Relaxed structures: In3AlAs4

Superlattices of In3AlAs4 and In3AlP4 were built with (001) interfaces. Each has n planes of As and then n of P, and n was varied. Indices refer to the conventional cell of the ordered crystal (Cm). On the cubic axes of the simpler crystal in which Al and In aren't told apart, (001) is of the type {311}. Each stands free: its atoms and lattice relaxed, so the two kinds of layer share one in-plane lattice. The two pure crystals are given unstrained, in the same structure.

In3AlAs4 (Cm), relaxed in revPBE (SIESTA):
{"group": "Cm", "cell": {"a": 14.409, "b": 4.34, "c": 7.528, "beta": 99.98}, "sites": [["Al", "2a", 0.1879, 0, 0.062], ["As", "2a", 0.0111, 0, 0.0046], ["As", "2a", 0.2432, 0.5, 0.2312], ["As", "2a", 0.2487, 0, 0.7662], ["As", "2a", 0.4974, 0, 0.4991], ["In", "2a", 0.1877, 0.5, 0.562], ["In", "2a", 0.4344, 0.5, 0.3063], ["In", "2a", 0.4396, 0, 0.8186]]}

In3AlAs2P2 (Cm), 2 + 2 superlattice, relaxed in PBEsol (VASP):
{"group": "Cm", "cell": {"a": 13.76, "b": 4.153, "c": 7.204, "beta": 100.12}, "sites": [["Al", "2a", 0.3145, 0.5, 0.9311], ["As", "2a", 0.0029, 0.5, 0.5029], ["As", "2a", 0.2501, 0.5, 0.2319], ["In", "2a", 0.0563, 0.5, 0.1743], ["In", "2a", 0.0693, 0, 0.701], ["In", "2a", 0.3096, 0, 0.4447], ["P", "2a", 0.2581, 0, 0.7712], ["P", "2a", 0.4892, 0.5, 0.9929]]}

In3AlAs2P2 (Cm), 2 + 2 superlattice, relaxed in revPBE (SIESTA):
{"group": "Cm", "cell": {"a": 14.092, "b": 4.248, "c": 7.384, "beta": 100.09}, "sites": [["Al", "2a", 0.3148, 0.5, 0.931], ["As", "2a", 0.0032, 0.5, 0.5032], ["As", "2a", 0.2502, 0.5, 0.23], ["In", "2a", 0.0559, 0.5, 0.1737], ["In", "2a", 0.0696, 0, 0.702], ["In", "2a", 0.3096, 0, 0.4448], ["P", "2a", 0.2587, 0, 0.7728], ["P", "2a", 0.4881, 0.5, 0.9925]]}

In3AlAs2P2 (Cm), 4 + 4 superlattice, relaxed in PBEsol (VASP):
{"group": "Cm", "cell": {"a": 13.771, "b": 4.158, "c": 14.394, "beta": 100.05}, "sites": [["Al", "2a", 0.3115, 0.5, 0.4764], ["Al", "2a", 0.3122, 0.5, 0.9613], ["As", "2a", 0.0002, 0.5, 0.2472], ["As", "2a", 0.2473, 0.5, 0.1116], ["As", "2a", 0.2568, 0, 0.3869], ["As", "2a", 0.4922, 0.5, 0.5034], ["In", "2a", 0.0539, 0.5, 0.0828], ["In", "2a", 0.0638, 0, 0.3473], ["In", "2a", 0.067, 0.5, 0.5986], ["In", "2a", 0.0671, 0, 0.8459], ["In", "2a", 0.3079, 0, 0.2174], ["In", "2a", 0.3166, 0, 0.7207], ["P", "2a", 0.0049, 0.5, 0.7537], ["P", "2a", 0.255, 0.5, 0.6237], ["P", "2a", 0.2566, 0, 0.8808], ["P", "2a", 0.4869, 0.5, 0.9922]]}

In3AlAs2P2 (Cm), 4 + 4 superlattice, relaxed in revPBE (SIESTA):
{"group": "Cm", "cell": {"a": 14.108, "b": 4.255, "c": 14.752, "beta": 100.0}, "sites": [["Al", "2a", 0.3115, 0.5, 0.4771], ["Al", "2a", 0.3125, 0.5, 0.9611], ["As", "2a", 0.0004, 0.5, 0.2471], ["As", "2a", 0.2473, 0.5, 0.1104], ["As", "2a", 0.2572, 0, 0.388], ["As", "2a", 0.4913, 0.5, 0.5035], ["In", "2a", 0.0533, 0.5, 0.0823], ["In", "2a", 0.0639, 0, 0.3476], ["In", "2a", 0.0668, 0.5, 0.5986], ["In", "2a", 0.0673, 0, 0.8462], ["In", "2a", 0.3079, 0, 0.2172], ["In", "2a", 0.3169, 0, 0.7207], ["P", "2a", 0.0054, 0.5, 0.7538], ["P", "2a", 0.2553, 0.5, 0.623], ["P", "2a", 0.2573, 0, 0.8815], ["P", "2a", 0.4857, 0.5, 0.9917]]}

In3AlP4 (Cm), relaxed in PBEsol (VASP):
{"group": "Cm", "cell": {"a": 13.533, "b": 4.083, "c": 7.067, "beta": 100.03}, "sites": [["Al", "2a", 0.3119, 0.5, 0.9375], ["In", "2a", 0.0604, 0.5, 0.1816], ["In", "2a", 0.0655, 0, 0.6936], ["In", "2a", 0.3123, 0, 0.4377], ["P", "2a", 0.0026, 0.5, 0.5012], ["P", "2a", 0.2512, 0.5, 0.2346], ["P", "2a", 0.2568, 0, 0.7679], ["P", "2a", 0.4894, 0.5, 0.9959]]}

In3AlP4 (Cm), relaxed in revPBE (SIESTA):
{"group": "Cm", "cell": {"a": 13.831, "b": 4.169, "c": 7.227, "beta": 99.97}, "sites": [["Al", "2a", 0.188, 0, 0.062], ["In", "2a", 0.1875, 0.5, 0.5623], ["In", "2a", 0.4343, 0.5, 0.3058], ["In", "2a", 0.44, 0, 0.8191], ["P", "2a", 0.0118, 0, 0.0047], ["P", "2a", 0.2427, 0.5, 0.2301], ["P", "2a", 0.2487, 0, 0.7672], ["P", "2a", 0.4971, 0, 0.4988]]}
